Au2Cu3In (P-6m2)

Au2Cu3In was built from Au2Ag3In (P-6m2; itself made from Ag by substitution) by replacing Ag by Cu.

The DFT code relaxed the cell in r2SCAN, with the DFT code's soft PAW datasets, plane waves to 500 eV, Gaussian smearing of 0.1 eV. A copy was also relaxed with the hybrid HSE06.

Computing times, on virtual CPUs of a shared Intel Xeon server
Method | k-points | One run
r2SCAN | 15×15×3 | 77 s on 1 CPU
r2SCAN+SOC | 15×15×3 | 2 min on 2 CPUs
HSE06 | 12×12×3 | 58 s on 6 CPUs
One run is the wall time to compute the 6-atom cell from scratch, at fixed geometry with those k-points, plus any analysis of its bands, orbitals and charges, which differs between methods.

A machine-learned potential finds that this structure, once disturbed, distorts and gains at least 133 meV per atom. The plasma energy is the unscreened one, from the bands' slopes on the Fermi surface, which was sampled on a fine grid of its own, and not on the k-mesh. It is not the plasmon's energy, which is shifted by transitions between bands. Among metals that have been measured, Drude fits to optical data mostly come within 10% of such values for simple and noble metals. They are up to about 40% lower for transition metals and their compounds, and lower still for strongly correlated ones. The mean over directions is a root mean square. Spin-orbit coupling can matter with Au: in tests on metals with 5d elements, it lowered the plasma energy by 5% typically and 17% at most. The product ρλ of resistivity and mean free path follows from the Fermi surface alone, which was sampled on a fine grid of its own, and not on the k-mesh. It assumes one mean free path λ for all electrons, and gives neither ρ nor λ by itself. The smaller it is, the less resistivity a thin film's or wire's surfaces add. As a guide to real films it is rough: among metals that have been measured, fits to resistivity against thickness match it for some, and are larger for most, at times tenfold. The mean over directions is a harmonic one. Spin-orbit coupling can matter with Au: in tests on W and Pt, it raised ρλ by 10 to 25%. HSE06 tends to make a metal's bands too wide and its moments too large, so a GGA is often nearer to measurement.

Property | Method and value
Formation energy (eV/atom) | r2SCAN gives 0.125, HSE06 gives 0.084
Volume per atom (Å³) | r2SCAN gives 15.81, HSE06 gives 16.14
Drude plasma energy (mean over directions), in eV | r2SCAN gives 7.24
Resistivity times mean free path, ρλ (mean over directions), in 10⁻¹⁶ Ω m² | r2SCAN gives 10.4

It has no band gap in r2SCAN. It has none in HSE06 either.

At 0 K, PBEsol in a DFT program finds no imaginary vibration at the zone centre, though the machine-learned potential SevenNet-l3i5 finds it unstable, with imaginary vibration in a supercell of 24 atoms (down to 37i cm⁻¹). In r2SCAN it is unstable against its elements.

The crystal is hexagonal (P-6m2). Its primitive cell in JSON:
{"lattice_angstrom": [[2.8739, 0.0, 0.0], [-1.437, 2.4889, 0.0], [0.0, 0.0, 13.2648]], "species": ["Cu", "Cu", "Cu", "In", "Au", "Au"], "fractional": [[0.6667, 0.3333, 0.8609], [0.3333, 0.6667, 0.0], [0.6667, 0.3333, 0.1391], [0.6667, 0.3333, 0.5], [0.3333, 0.6667, 0.7006], [0.3333, 0.6667, 0.2994]]}